Relaxed structures: Tl2PtCl6

In Tl2PtCl6, one Pt atom in 4 was replaced by Fe or Ga. All runs used one cell of 36 atoms, in which the atoms and the lattice relaxed.

Tl2PtCl6 (Fm-3m), relaxed in SOGGA (VASP):
{"group": "Fm-3m", "cell": {"a": 9.639}, "sites": [["Cl", "24e", 0, 0, 0.2391], ["Pt", "4a", 0, 0, 0], ["Tl", "8c", 0.25, 0.25, 0.25]]}

Tl2PtCl6 (Fm-3m), relaxed in r2SCAN+rVV10 (our DFT code):
{"group": "Fm-3m", "cell": {"a": 9.694}, "sites": [["Cl", "24e", 0, 0, 0.2399], ["Pt", "4a", 0, 0, 0], ["Tl", "8c", 0.25, 0.25, 0.25]]}

Tl2PtCl6 (Fm-3m), relaxed in HSEsol (our DFT code):
{"group": "Fm-3m", "cell": {"a": 9.736}, "sites": [["Cl", "24e", 0, 0, 0.2362], ["Pt", "4a", 0, 0, 0], ["Tl", "8c", 0.25, 0.25, 0.25]]}

Fe substituting for Pt in Tl2PtCl6 (Fm-3m), 1 in 4, spin-polarized, relaxed in r2SCAN (our DFT code):
{"group": "Pm-3m", "cell": {"a": 9.816}, "sites": [["Cl", "6e", 0, 0, 0.2361], ["Cl", "6f", 0.2373, 0.5, 0.5], ["Cl", "12h", 0, 0.2626, 0.5], ["Fe", "1a", 0, 0, 0], ["Pt", "3c", 0, 0.5, 0.5], ["Tl", "8g", 0.249, 0.249, 0.249]]}

Fe substituting for Pt in Tl2PtCl6 (Fm-3m), 1 in 4, spin-polarized, relaxed in PBEsol (our DFT code) (doubtful):
{"group": "Pm-3m", "cell": {"a": 9.649}, "sites": [["Cl", "6e", 0, 0, 0.2308], ["Cl", "6f", 0.2397, 0.5, 0.5], ["Cl", "12h", 0, 0.2602, 0.5], ["Fe", "1a", 0, 0, 0], ["Pt", "3c", 0, 0.5, 0.5], ["Tl", "8g", 0.2478, 0.2478, 0.2478]]}

Fe substituting for Pt in Tl2PtCl6 (Fm-3m), 1 in 4, spin-polarized, relaxed in SOGGA (VASP) (doubtful):
{"group": "Pm-3m", "cell": {"a": 9.586}, "sites": [["Cl", "6e", 0, 0, 0.2315], ["Cl", "6f", 0.2402, 0.5, 0.5], ["Cl", "12h", 0, 0.2596, 0.5], ["Fe", "1a", 0, 0, 0], ["Pt", "3c", 0, 0.5, 0.5], ["Tl", "8g", 0.2476, 0.2476, 0.2476]]}

Fe substituting for Pt in Tl2PtCl6 (Fm-3m), 1 in 4, spin-polarized, relaxed in r2SCAN+rVV10 (our DFT code):
{"group": "Pm-3m", "cell": {"a": 9.667}, "sites": [["Cl", "6e", 0, 0, 0.2391], ["Cl", "6f", 0.2405, 0.5, 0.5], ["Cl", "12h", 0, 0.2594, 0.5], ["Fe", "1a", 0, 0, 0], ["Pt", "3c", 0, 0.5, 0.5], ["Tl", "8g", 0.249, 0.249, 0.249]]}

Fe substituting for Pt in Tl2PtCl6 (Fm-3m), 1 in 4, spin-polarized, relaxed in HSEsol (our DFT code):
{"group": "Pm-3m", "cell": {"a": 9.707}, "sites": [["Cl", "6e", 0, 0, 0.2369], ["Cl", "6f", 0.2369, 0.5, 0.5], ["Cl", "12h", 0, 0.263, 0.5], ["Fe", "1a", 0, 0, 0], ["Pt", "3c", 0, 0.5, 0.5], ["Tl", "8g", 0.2492, 0.2492, 0.2492]]}

Fe substituting for Pt in Tl2PtCl6 (Fm-3m), 1 in 4, spin-polarized, relaxed in HSE06 (our DFT code):
{"group": "Pm-3m", "cell": {"a": 9.997}, "sites": [["Cl", "6e", 0, 0, 0.2326], ["Cl", "6f", 0.2319, 0.5, 0.5], ["Cl", "12h", 0, 0.2681, 0.5], ["Fe", "1a", 0, 0, 0], ["Pt", "3c", 0, 0.5, 0.5], ["Tl", "8g", 0.2494, 0.2494, 0.2494]]}

Ga substituting for Pt in Tl2PtCl6 (Fm-3m), 1 in 4, relaxed in r2SCAN (our DFT code):
{"group": "Pm-3m", "cell": {"a": 9.793}, "sites": [["Cl", "6e", 0, 0, 0.2421], ["Cl", "6f", 0.2375, 0.5, 0.5], ["Cl", "12h", 0, 0.2627, 0.5], ["Ga", "1a", 0, 0, 0], ["Pt", "3c", 0, 0.5, 0.5], ["Tl", "8g", 0.2415, 0.2415, 0.2415]]}

Ga substituting for Pt in Tl2PtCl6 (Fm-3m), 1 in 4, relaxed in PBEsol (our DFT code):
{"group": "Pm-3m", "cell": {"a": 9.645}, "sites": [["Cl", "6e", 0, 0, 0.2447], ["Cl", "6f", 0.2395, 0.5, 0.5], ["Cl", "12h", 0, 0.2607, 0.5], ["Ga", "1a", 0, 0, 0], ["Pt", "3c", 0, 0.5, 0.5], ["Tl", "8g", 0.2415, 0.2415, 0.2415]]}

Ga substituting for Pt in Tl2PtCl6 (Fm-3m), 1 in 4, relaxed in SOGGA (VASP):
{"group": "Pm-3m", "cell": {"a": 9.582}, "sites": [["Cl", "6e", 0, 0, 0.2455], ["Cl", "6f", 0.24, 0.5, 0.5], ["Cl", "12h", 0, 0.2602, 0.5], ["Ga", "1a", 0, 0, 0], ["Pt", "3c", 0, 0.5, 0.5], ["Tl", "8g", 0.2418, 0.2418, 0.2418]]}

Ga substituting for Pt in Tl2PtCl6 (Fm-3m), 1 in 4, relaxed in r2SCAN+rVV10 (our DFT code):
{"group": "Pm-3m", "cell": {"a": 9.646}, "sites": [["Cl", "6e", 0, 0, 0.2449], ["Cl", "6f", 0.2406, 0.5, 0.5], ["Cl", "12h", 0, 0.2596, 0.5], ["Ga", "1a", 0, 0, 0], ["Pt", "3c", 0, 0.5, 0.5], ["Tl", "8g", 0.2427, 0.2427, 0.2427]]}

Ga substituting for Pt in Tl2PtCl6 (Fm-3m), 1 in 4, relaxed in HSE06 (our DFT code):
{"group": "Pm-3m", "cell": {"a": 9.943}, "sites": [["Cl", "6e", 0, 0, 0.2382], ["Cl", "6f", 0.2327, 0.5, 0.5], ["Cl", "12h", 0, 0.2675, 0.5], ["Ga", "1a", 0, 0, 0], ["Pt", "3c", 0, 0.5, 0.5], ["Tl", "8g", 0.2405, 0.2405, 0.2405]]}
